Crystal record: NaLaSSe (R3m)

This crystal was modelled from CsLaSSe (R3m) by replacing Cs by Na.

How was it computed?
r2SCAN: meta-GGA DFT (our DFT code), gave the structure
HSE06: hybrid DFT (VASP), relaxed for itself

Computing times, on virtual CPUs of a shared AMD EPYC server
Method | k-points | One run
r2SCAN (our DFT code) | 7×7×7 | 30 s on 1 CPU
r2SCAN+SOC (our DFT code) | 7×7×7 | 72 s on 1 CPU
r2SCANh (our DFT code) | 4×4×4 | 63 s on 1 CPU
HSE06 (VASP) | 4×4×4 | not given
One run is the wall time to compute the 4-atom cell from scratch, at fixed geometry with those k-points, plus any analysis of its bands, orbitals and charges, which differs between methods. Semilocal runs correct the energies, forces and stresses of r2SCANh (our DFT code) and HSE06 (VASP) for a coarse k-mesh, and a single run's time leaves them out.

The formation energy's elemental references include the S8 molecule. For the thermal conductivity, force constants were fitted to randomly displaced supercells, with k-meshes of their own, for the phonons' Boltzmann equation with three-phonon, four-phonon and isotope scattering. The crystal is perfect, ordered and at its 0 K volume, and conduction and scattering by electrons are left out. With r2SCAN or PBEsol, half of about 90 measured crystals came within a fifth and nine in ten within a factor of 2, not counting the softest and most anharmonic, for which no value is given. A random alloy can conduct several times less than an ordered one, and tens of times less if its masses differ widely. A learned potential lacks long-range dipole forces, and is typically 10 to 25% from DFT. The HSE06 k-mesh is coarse, which can put its gap about 0.05 eV off.

Where are the atoms?
The crystal is trigonal (R3m). Its primitive cell in fractional coordinates:
a, b, c = 4.297, 4.297, 7.206 Å; α, β, γ = 90°, 107.35°, 120°
S 0.4915 0.2458 0.7373
Se 0.5076 0.7538 0.2614
Na 0.0001 0.0001 0.0002
La 0.0098 0.5049 0.5147

What does the calculation predict?
Band gap (eV): r2SCAN gives 2.72, HSE06 gives 3.17
Formation energy (eV/atom): r2SCAN gives −2.085, HSE06 gives −1.995
Volume per atom (Å³): r2SCAN gives 27.05, HSE06 gives 26.99
Mean lattice thermal conductivity at 300 K (W/(m K)): r2SCAN gives 2.58

In r2SCAN the gap is indirect; the valence edge is mainly Se p and S p; the conduction edge is mainly La d. Local-orbital PBEsol+D3(BJ) in the program SIESTA disagrees on the volume per atom, giving 24.90 Å³.

What is known of its stability?
At 0 K, r2SCAN finds no imaginary vibration at the zone centre.